Relaxed structures: Zr6Pb2O

One point defect at a time was put into Zr6Pb2O: Zr vacancy (site 1 of 2); Pb vacancy; O interstitial. The perfect cell has 36 atoms. Its lattice was held, and the atoms relaxed.

Zr6Pb2O (P4/mnc), relaxed in r2SCAN:
{"group": "P4/mnc", "cell": {"a": 6.166, "c": 9.718}, "sites": [["O", "2a", 0, 0, 0], ["Pb", "4d", 0, 0.5, 0.25], ["Zr", "4e", 0, 0, 0.2498], ["Zr", "8h", 0.2138, 0.2733, 0.5]]}

Zr6Pb2O (P4/mnc), relaxed in PBEsol:
{"group": "P4/mnc", "cell": {"a": 6.127, "c": 9.542}, "sites": [["O", "2a", 0, 0, 0], ["Pb", "4d", 0, 0.5, 0.25], ["Zr", "4e", 0, 0, 0.2486], ["Zr", "8h", 0.2185, 0.2692, 0.5]]}

Zr6Pb2O (P4/mnc), relaxed in r2SCAN+rVV10:
{"group": "P4/mnc", "cell": {"a": 6.146, "c": 9.674}, "sites": [["O", "2a", 0, 0, 0], ["Pb", "4d", 0, 0.5, 0.25], ["Zr", "4e", 0, 0, 0.2495], ["Zr", "8h", 0.2139, 0.2729, 0.5]]}

A neutral Zr vacancy (site 1 of 2) in Zr6Pb2O (P4/mnc), 36-atom cell, relaxed in r2SCAN:
{"group": "I4", "cell": {"a": 8.719, "c": 19.436}, "sites": [["O", "2a", 0, 0, 0.5008], ["O", "2a", 0, 0, 0.997], ["O", "4b", 0, 0.5, 0.2489], ["Pb", "8c", 0.2437, 0.2454, 0.1257], ["Pb", "8c", 0.2497, 0.7498, 0.8752], ["Zr", "2a", 0, 0, 0.3743], ["Zr", "2a", 0, 0, 0.6246], ["Zr", "2a", 0, 0, 0.8747], ["Zr", "4b", 0, 0.5, 0.1257], ["Zr", "4b", 0, 0.5, 0.3752], ["Zr", "8c", 0.0304, 0.7415, 0.5002], ["Zr", "8c", 0.0304, 0.7569, 0.7495], ["Zr", "8c", 0.0307, 0.7466, 0.0015], ["Zr", "8c", 0.0331, 0.7542, 0.249]]}

A neutral Zr vacancy (site 1 of 2) in Zr6Pb2O (P4/mnc), 36-atom cell, relaxed in PBEsol:
{"group": "I4", "cell": {"a": 8.664, "c": 19.084}, "sites": [["O", "2a", 0, 0, 0.5007], ["O", "2a", 0, 0, 0.9987], ["O", "4b", 0, 0.5, 0.2488], ["Pb", "8c", 0.2432, 0.245, 0.1257], ["Pb", "8c", 0.2495, 0.75, 0.8751], ["Zr", "2a", 0, 0, 0.3751], ["Zr", "2a", 0, 0, 0.6242], ["Zr", "2a", 0, 0, 0.8753], ["Zr", "4b", 0, 0.5, 0.1258], ["Zr", "4b", 0, 0.5, 0.3743], ["Zr", "8c", 0.0246, 0.7564, 0.7494], ["Zr", "8c", 0.0251, 0.7421, 0.5002], ["Zr", "8c", 0.0253, 0.7469, 0.0016], ["Zr", "8c", 0.0269, 0.7547, 0.2491]]}

A neutral Zr vacancy (site 1 of 2) in Zr6Pb2O (P4/mnc), 36-atom cell, relaxed in r2SCAN+rVV10:
{"group": "I4", "cell": {"a": 8.692, "c": 19.348}, "sites": [["O", "2a", 0, 0, 0.5007], ["O", "2a", 0, 0, 0.9976], ["O", "4b", 0, 0.5, 0.2489], ["Pb", "8c", 0.2435, 0.2454, 0.1257], ["Pb", "8c", 0.2497, 0.7499, 0.8752], ["Zr", "2a", 0, 0, 0.3744], ["Zr", "2a", 0, 0, 0.6245], ["Zr", "2a", 0, 0, 0.8749], ["Zr", "4b", 0, 0.5, 0.1258], ["Zr", "4b", 0, 0.5, 0.3749], ["Zr", "8c", 0.0296, 0.7414, 0.5002], ["Zr", "8c", 0.0298, 0.7569, 0.7495], ["Zr", "8c", 0.03, 0.7466, 0.0017], ["Zr", "8c", 0.0324, 0.7548, 0.2488]]}

A neutral Pb vacancy in Zr6Pb2O (P4/mnc), 36-atom cell, relaxed in r2SCAN:
{"group": "I222", "cell": {"a": 8.719, "b": 8.719, "c": 19.436}, "sites": [["O", "8k", 0.2432, 0.2543, 0.8769], ["Pb", "2a", 0, 0, 0], ["Pb", "2b", 0, 0.5, 0.5], ["Pb", "2c", 0, 0, 0.5], ["Pb", "4i", 0, 0, 0.2525], ["Pb", "4j", 0, 0.5, 0.2486], ["Zr", "8k", 0.0048, 0.2239, 0.6236], ["Zr", "8k", 0.0084, 0.216, 0.1267], ["Zr", "8k", 0.2189, 0.4886, 0.12], ["Zr", "8k", 0.2209, 0.4957, 0.6252], ["Zr", "8k", 0.2462, 0.2518, 0.0009], ["Zr", "8k", 0.2494, 0.2502, 0.7507]]}

A neutral Pb vacancy in Zr6Pb2O (P4/mnc), 36-atom cell, relaxed in PBEsol:
{"group": "I222", "cell": {"a": 8.664, "b": 8.664, "c": 19.084}, "sites": [["O", "8k", 0.2447, 0.2537, 0.8764], ["Pb", "2a", 0, 0, 0], ["Pb", "2b", 0, 0.5, 0.5], ["Pb", "2c", 0, 0, 0.5], ["Pb", "4i", 0, 0, 0.2521], ["Pb", "4j", 0, 0.5, 0.249], ["Zr", "8k", 0.0045, 0.2297, 0.6235], ["Zr", "8k", 0.008, 0.2233, 0.1266], ["Zr", "8k", 0.2269, 0.4896, 0.1216], ["Zr", "8k", 0.2272, 0.4958, 0.6249], ["Zr", "8k", 0.246, 0.2524, 0.0003], ["Zr", "8k", 0.2492, 0.2506, 0.7513]]}

A neutral Pb vacancy in Zr6Pb2O (P4/mnc), 36-atom cell, relaxed in r2SCAN+rVV10:
{"group": "I222", "cell": {"a": 8.692, "b": 8.692, "c": 19.348}, "sites": [["O", "8k", 0.2436, 0.2542, 0.8767], ["Pb", "2a", 0, 0, 0], ["Pb", "2b", 0, 0.5, 0.5], ["Pb", "2c", 0, 0, 0.5], ["Pb", "4i", 0, 0, 0.2526], ["Pb", "4j", 0, 0.5, 0.2486], ["Zr", "8k", 0.005, 0.2239, 0.6236], ["Zr", "8k", 0.0083, 0.2161, 0.1267], ["Zr", "8k", 0.2186, 0.4887, 0.1199], ["Zr", "8k", 0.2211, 0.4955, 0.6252], ["Zr", "8k", 0.2457, 0.2521, 0.0007], ["Zr", "8k", 0.2493, 0.2501, 0.7509]]}

A neutral O interstitial in Zr6Pb2O (P4/mnc), 36-atom cell, relaxed in r2SCAN:
37
Lattice="-6.1656 6.1656 0 -6.1656 -6.1656 0 6.1656 0 9.7181" pbc="T T T"
O -6.128 -6.142 0.036
Zr -7.552 -1.792 0.023
Zr -10.547 -1.376 0.005
Zr -1.762 1.376 0.005
Zr -4.761 -4.373 0.053
Zr -7.568 4.447 0.07
Pb -9.239 0.002 2.439
Zr -6.169 -0.008 2.402
Pb -3.085 -0.01 2.421
Pb -6.146 3.063 2.381
Zr -3.084 3.073 2.401
Pb -6.146 -3.103 2.478
Zr -3.075 -3.08 2.457
Zr 0.01 0.001 2.458
Zr -7.53 -1.68 4.789
Zr -1.29 -1.697 4.836
Zr -4.876 1.678 4.806
O -3.106 3.046 4.823
O -3.071 -3.073 4.886
Zr -4.482 -1.314 4.863
Zr 1.707 -1.321 4.854
Zr -7.851 1.305 4.89
Zr -1.706 1.298 4.854
Zr 1.33 1.693 5.024
Zr -3.21 2.913 7.241
Zr -3.111 -3.138 7.277
Pb -0.039 -3.044 7.289
Pb 3.329 -0.246 7.289
Pb -2.981 -0.101 7.289
Zr 0.055 0.028 7.301
Zr -5.996 0.127 7.336
O 1.393 1.689 7.289
Pb -0.308 3.391 7.289
Zr 1.389 1.752 9.554
Zr 1.777 -1.397 9.687
O -0.01 -0.012 9.691
Zr -1.769 1.399 9.714

A neutral O interstitial in Zr6Pb2O (P4/mnc), 36-atom cell, relaxed in PBEsol:
37
Lattice="-6.1266 6.1266 0 -6.1266 -6.1266 0 6.1266 0 9.5419" pbc="T T T"
O -6.101 -6.112 0.031
Zr -4.702 -4.386 0.045
Zr -7.537 -1.745 0.026
Zr -10.515 -1.397 0.009
Zr -1.72 1.4 0.004
Zr -7.551 4.445 0.079
Pb -6.112 3.047 2.348
Pb -6.111 -3.078 2.423
Zr -3.063 -3.069 2.419
Pb -9.177 -0.001 2.394
Zr -6.121 0 2.352
Pb -3.062 -0.013 2.377
Zr 0.017 0.01 2.4
Zr -3.073 3.046 2.371
Zr -1.318 -1.653 4.745
Zr -7.508 -1.639 4.692
Zr -4.804 1.639 4.725
O -3.078 3.037 4.74
O -3.045 -3.059 4.79
Zr -4.48 -1.34 4.777
Zr 1.664 -1.344 4.767
Zr -7.765 1.329 4.799
Zr -1.666 1.325 4.762
Zr 1.355 1.666 4.921
Zr -3.093 -3.105 7.132
Zr -3.189 2.908 7.101
Pb -0.042 -3.021 7.156
Pb 3.302 -0.239 7.156
Pb -2.978 -0.085 7.156
Zr 0.041 0.029 7.181
Zr -5.971 0.126 7.212
O 1.417 1.646 7.156
Pb -0.292 3.355 7.156
Zr 1.397 1.708 9.392
Zr 1.734 -1.425 9.514
O -0.004 -0.018 9.522
Zr -1.723 1.416 9.535

A neutral O interstitial in Zr6Pb2O (P4/mnc), 36-atom cell, relaxed in r2SCAN+rVV10:
37
Lattice="-6.1461 6.1461 0 -6.1461 -6.1461 0 6.1461 0 9.674" pbc="T T T"
O -6.111 -6.125 0.033
Zr -7.531 -1.785 0.022
Zr -10.515 -1.376 0.006
Zr -1.754 1.375 0.006
Zr -4.743 -4.362 0.052
Zr -7.549 4.433 0.069
Zr -3.066 -3.07 2.449
Pb -9.21 0.003 2.428
Zr -6.149 -0.007 2.388
Pb -3.076 -0.009 2.409
Zr 0.009 0.002 2.443
Pb -6.127 3.054 2.371
Zr -3.075 3.064 2.395
Pb -6.127 -3.092 2.466
Zr -7.506 -1.67 4.768
Zr -1.288 -1.688 4.815
Zr -4.47 -1.312 4.842
Zr 1.698 -1.319 4.831
Zr -1.698 1.296 4.831
Zr -4.857 1.67 4.785
O -3.094 3.038 4.804
O -3.061 -3.063 4.862
Zr -7.823 1.304 4.868
Zr 1.327 1.685 4.995
Zr -3.098 -3.125 7.242
Zr -3.197 2.908 7.207
Pb -0.038 -3.035 7.256
Pb 3.315 -0.242 7.256
Pb -2.975 -0.098 7.256
Zr 0.052 0.025 7.269
Zr -5.981 0.124 7.304
O 1.392 1.681 7.256
Pb -0.301 3.374 7.256
Zr 1.388 1.746 9.516
Zr 1.769 -1.396 9.643
O -0.01 -0.012 9.649
Zr -1.761 1.397 9.669
